Relaxed structures: CdCl2

In a sheet of CdCl2, every Cl atom was replaced by F, Br or I. Each began in the structure of CdCl2, and the atoms and the in-plane lattice relaxed within its symmetry.

A sheet of CdF2, relaxed in PBEsol (GPAW):
3
Lattice="0 3.4808 0 -3.0145 -1.7404 0 0 0 15.3432" pbc="T T F"
F -2.01 0 6.676
Cd 0 0 7.672
F -1.005 1.74 8.667

A sheet of CdBr2, relaxed in PBEsol (GPAW):
3
Lattice="0 3.965 0 -3.4338 -1.9825 0 0 0 16.032" pbc="T T F"
Br -2.289 0 6.46
Cd 0 0 8.016
Br -1.145 1.982 9.572

A sheet of CdBr2, held on the lattice of CdCl2, relaxed in PBEsol (GPAW):
3
Lattice="0 3.8093 0 -3.299 -1.9047 0 0 0 15.89" pbc="T T F"
Br -2.199 0 6.31
Cd 0 0 7.945
Br -1.1 1.905 9.58
